Crystal record: Cu2HgTiSe4 (I-42m)

This crystal was built from Cu2HgGeSe4 (I-42m) by replacing Ge by Ti.

Method
VASP relaxed the cell in PBEsol, with PBE PAW potentials (Ti_sv, Cu, Se, Hg), a 500 eV cutoff, Gaussian smearing of 0.02 eV. A copy was also relaxed with the machine-learned potential PET-OMat-S.

Computing times, on virtual CPUs of a shared server
Method | k-points | One run
PBEsol (VASP) | 6×6×6 | 2.3 min on 1 CPU
PET-OMat-S | n/a | under 1 s on 1 CPU
One run is the wall time to compute the 8-atom cell from scratch, at fixed geometry with those k-points, plus any analysis of its bands, orbitals and charges, which differs between methods.

Spin-orbit coupling is left out of the properties listed below, though the crystal holds Hg.

Structure
The crystal is tetragonal (I-42m). Its primitive cell in fractional coordinates:
a, b, c = 6.919, 6.919, 6.919 Å; α, β, γ = 131.37°, 131.37°, 71.23°
Cu 0.75 0.25 0.5
Cu 0.25 0.75 0.5
Ti 0.5 0.5 0
Se 0.4062 0.4062 0.5389
Se 0.1327 0.5938 0
Se 0.5938 0.1327 0
Se 0.8673 0.8673 0.4611
Hg 0 0 0

Ti has 4 Se at 2.41 Å; Cu has 4 Se at 2.39 Å; Hg has 4 Se at 2.66 Å.

Properties
Property | PBEsol | PET-OMat-S
Band gap (eV) | 0.14 | n/a
Formation energy (eV/atom) | −0.444 | −0.467
Volume per atom (Å³) | 22.83 | 24.02
Bulk modulus (GPa) | 69 | 59
Shear modulus (GPa) | 14 | 15
Debye temperature from elasticity (K) | 176 | 185
Highest TO phonon at Γ (cm⁻¹) | 323 | 312

In ABINIT, PBEsol gives a bulk modulus of 48 GPa.

Stability
At 0 K, PBEsol finds no imaginary vibration at the zone centre.